Relaxed structures: InAlP2

A uniaxial stress strained InAlP2 along [100]. Positive strain is tensile. Indices refer to the conventional cell of the ordered crystal (P-4m2). On the cubic axes of the simpler crystal in which Al and In aren't told apart, [100] is of the type <110>. The atoms and the rest of the lattice relaxed, so that the only stress is the imposed one.

InAlP2 (P-4m2), relaxed in PBEsol (VASP):
{"group": "P-4m2", "cell": {"a": 4.008, "c": 5.665}, "sites": [["Al", "1c", 0.5, 0.5, 0.5], ["In", "1a", 0, 0, 0], ["P", "2g", 0, 0.5, 0.2718]]}

InAlP2 (P-4m2), -1.2% uniaxial strain along [100], relaxed in PBEsol (VASP):
{"group": "Pmm2", "cell": {"a": 3.96, "b": 4.009, "c": 5.701}, "sites": [["Al", "1d", 0.5, 0.5, 0.5009], ["In", "1a", 0, 0, 0.0011], ["P", "1b", 0, 0.5, 0.2706], ["P", "1c", 0.5, 0, 0.7273]]}

InAlP2 (P-4m2), -1.2% uniaxial strain along [100], relaxed in PBE (Quantum ESPRESSO):
{"group": "Pmm2", "cell": {"a": 3.997, "b": 4.047, "c": 5.77}, "sites": [["Al", "1d", 0.5, 0.5, 0.5008], ["In", "1a", 0, 0, 0.0011], ["P", "1b", 0, 0.5, 0.2722], ["P", "1c", 0.5, 0, 0.7259]]}

InAlP2 (P-4m2), -1.2% uniaxial strain along [100], relaxed in r2SCAN (GPAW):
{"group": "Pmm2", "cell": {"a": 3.969, "b": 4.018, "c": 5.726}, "sites": [["Al", "1d", 0.5, 0.5, 0.5008], ["In", "1a", 0, 0, 0.0011], ["P", "1b", 0, 0.5, 0.271], ["P", "1c", 0.5, 0, 0.7271]]}

InAlP2 (P-4m2), -2.4% uniaxial strain along [100], relaxed in PBEsol (VASP):
{"group": "Pmm2", "cell": {"a": 3.912, "b": 4.011, "c": 5.736}, "sites": [["Al", "1d", 0.5, 0.5, 0.5019], ["In", "1a", 0, 0, 0.0023], ["P", "1b", 0, 0.5, 0.2694], ["P", "1c", 0.5, 0, 0.7265]]}

InAlP2 (P-4m2), -2.4% uniaxial strain along [100], relaxed in PBE (Quantum ESPRESSO):
{"group": "Pmm2", "cell": {"a": 3.949, "b": 4.048, "c": 5.803}, "sites": [["Al", "1d", 0.5, 0.5, 0.5017], ["In", "1a", 0, 0, 0.0022], ["P", "1b", 0, 0.5, 0.2711], ["P", "1c", 0.5, 0, 0.7251]]}

InAlP2 (P-4m2), -2.4% uniaxial strain along [100], relaxed in r2SCAN (GPAW):
{"group": "Pmm2", "cell": {"a": 3.921, "b": 4.019, "c": 5.76}, "sites": [["Al", "1d", 0.5, 0.5, 0.5017], ["In", "1a", 0, 0, 0.0022], ["P", "1b", 0, 0.5, 0.2698], ["P", "1c", 0.5, 0, 0.7263]]}

InAlP2 (P-4m2), -3.6% uniaxial strain along [100], relaxed in PBEsol (VASP):
{"group": "Pmm2", "cell": {"a": 3.864, "b": 4.013, "c": 5.771}, "sites": [["Al", "1d", 0.5, 0.5, 0.5028], ["In", "1a", 0, 0, 0.0034], ["P", "1b", 0, 0.5, 0.2682], ["P", "1c", 0.5, 0, 0.7256]]}

InAlP2 (P-4m2), -3.6% uniaxial strain along [100], relaxed in PBE (Quantum ESPRESSO):
{"group": "Pmm2", "cell": {"a": 3.9, "b": 4.049, "c": 5.837}, "sites": [["Al", "1d", 0.5, 0.5, 0.5026], ["In", "1a", 0, 0, 0.0032], ["P", "1b", 0, 0.5, 0.27], ["P", "1c", 0.5, 0, 0.7242]]}

InAlP2 (P-4m2), -3.6% uniaxial strain along [100], relaxed in r2SCAN (GPAW):
{"group": "Pmm2", "cell": {"a": 3.873, "b": 4.021, "c": 5.793}, "sites": [["Al", "1d", 0.5, 0.5, 0.5026], ["In", "1a", 0, 0, 0.0033], ["P", "1b", 0, 0.5, 0.2687], ["P", "1c", 0.5, 0, 0.7254]]}

InAlP2 (P-4m2), -3.6% uniaxial strain along [100], other dimensions held, relaxed in PBEsol (VASP):
{"group": "Pmm2", "cell": {"a": 3.864, "b": 4.008, "c": 5.665}, "sites": [["Al", "1d", 0.5, 0.5, 0.503], ["In", "1a", 0, 0, 0.0035], ["P", "1b", 0, 0.5, 0.2685], ["P", "1c", 0.5, 0, 0.7249]]}

InAlP2 (P-4m2), -3.6% uniaxial strain along [100], other dimensions held, relaxed in PBE (Quantum ESPRESSO):
{"group": "Pmm2", "cell": {"a": 3.9, "b": 4.046, "c": 5.735}, "sites": [["Al", "1d", 0.5, 0.5, 0.5028], ["In", "1a", 0, 0, 0.0033], ["P", "1b", 0, 0.5, 0.2703], ["P", "1c", 0.5, 0, 0.7236]]}

InAlP2 (P-4m2), -3.6% uniaxial strain along [100], other dimensions held, relaxed in r2SCAN (GPAW):
{"group": "Pmm2", "cell": {"a": 3.873, "b": 4.017, "c": 5.691}, "sites": [["Al", "1d", 0.5, 0.5, 0.5028], ["In", "1a", 0, 0, 0.0034], ["P", "1b", 0, 0.5, 0.269], ["P", "1c", 0.5, 0, 0.7248]]}
